Relaxed structures: TiCo

Films of TiCo with (110) faces were cut to different thicknesses. Each has the bulk's composition, and bare surfaces. The in-plane lattice was held at the bulk's, and all atoms relaxed.

The (110) surface of TiCo (Pm-3m), 12.5 Å film, spin-polarized, relaxed in PBEsol (GPAW):
12
Lattice="2.9405 0 0 0 4.1585 0 0 0 23.4085" pbc="T T F"
Ti 0 2.079 6.419
Co 1.47 0 6.718
Co 1.47 2.079 8.537
Ti 0 0 8.561
Co 1.47 0 10.665
Ti 0 2.079 10.658
Co 1.47 2.079 12.743
Ti 0 0 12.751
Ti 0 2.079 14.847
Co 1.47 0 14.872
Co 1.47 2.079 16.69
Ti 0 0 16.989
